Relaxed structures: Si2CO6

In Si2CO6, every Si atom was replaced by Ge or Sn. Each began in the structure of Si2CO6, and the atoms and the lattice relaxed within its symmetry.

Sn2CO6 (C2), relaxed in PBEsol (VASP):
{"group": "C2", "cell": {"a": 7.683, "b": 4.587, "c": 6.052, "beta": 96.13}, "sites": [["C", "2a", 0, 0.4169, 0], ["O", "4c", 0.0078, 0.5909, 0.1902], ["O", "4c", 0.1468, 0.2342, 0.9929], ["O", "4c", 0.1557, 0.1493, 0.4375], ["Sn", "4c", 0.2365, 0.8172, 0.2823]]}

Ge2CO6 (C2), held on the lattice of Si2CO6, relaxed in PBEsol (VASP):
{"group": "C2", "cell": {"a": 7.57, "b": 4.843, "c": 5.09, "beta": 91.15}, "sites": [["C", "2a", 0, 0.5348, 0], ["Ge", "4c", 0.2205, 0.235, 0.6873], ["O", "4c", 0.0122, 0.3715, 0.7757], ["O", "4c", 0.1508, 0.6971, 0.0207], ["O", "4c", 0.1641, 0.9289, 0.5351]]}
